Hexagonal HfWSi from first principles

This crystal was built from HfMoSi (P-62m) by replacing Mo by W.

How was it computed?
We optimised the atoms and lattice with plane-wave r2SCAN in VASP, keeping the symmetry. We then ran the hybrid HSE06 (VASP) on the result. For comparison we relaxed it with the machine-learned potential PET-OMat-S and optPBE-vdW (VASP).

Computing times, on virtual CPUs of a shared Intel Xeon server
Method | k-points | One run
r2SCAN (VASP) | 6×6×10 | not given
r2SCAN (GPAW) | 6×6×10 | 1.8 min on 8 CPUs
optPBE-vdW (VASP) | 6×6×10 | not given
r2SCAN+rVV10 (VASP) | 6×6×10 | not given
HSE06 (VASP) | 6×6×10 | not given
PET-OMat-S | n/a | under 1 s on 1 CPU
One run is the wall time to compute the 9-atom cell from scratch, at fixed geometry with those k-points, plus any analysis of its bands, orbitals and charges, which differs between methods. HSE06 (VASP) takes its exact exchange from every second k-point along each axis.

HSE06 tends to make a metal's bands too wide and its moments too large, so a GGA is often nearer to measurement. optPBE-vdW is a nonlocal van der Waals functional whose exchange was fitted to molecular dimers. The density of states is a broadened average over interpolated bands, and can be 20% or more from the value at the Fermi level itself.

What does the calculation predict?
Property | r2SCAN | HSE06 | PET-OMat-S | optPBE-vdW
Formation energy (eV/atom) | −0.545 | n/a | −0.540 | −0.461
Volume per atom (Å³) | 16.36 | n/a | 16.59 | 16.73
Bulk modulus (GPa) | n/a | n/a | 192 | n/a
Density of states at E_F (states/eV per atom) | 0.91 | 0.64 | n/a | 1.00

It has no band gap in r2SCAN, and the states at the Fermi level are mainly W d and Hf d. It has none in HSE06 either.

What is known of its stability?
At 0 K, PET-OMat-S finds no imaginary vibration in a supercell of 18 atoms.

Where are the atoms?
The crystal is hexagonal (P-62m). Its primitive cell in POSCAR format:
HfWSi
1.0
7.0163 0 0
-3.5082 6.0763 0
0 0 3.4526
Si W Hf
3 3 3
Direct
0 0 0
0.6667 0.3333 0.5
0.3333 0.6667 0.5
0 0.2578 0.5
0.2578 0 0.5
0.7422 0.7422 0.5
0 0.6028 0
0.6028 0 0
0.3972 0.3972 0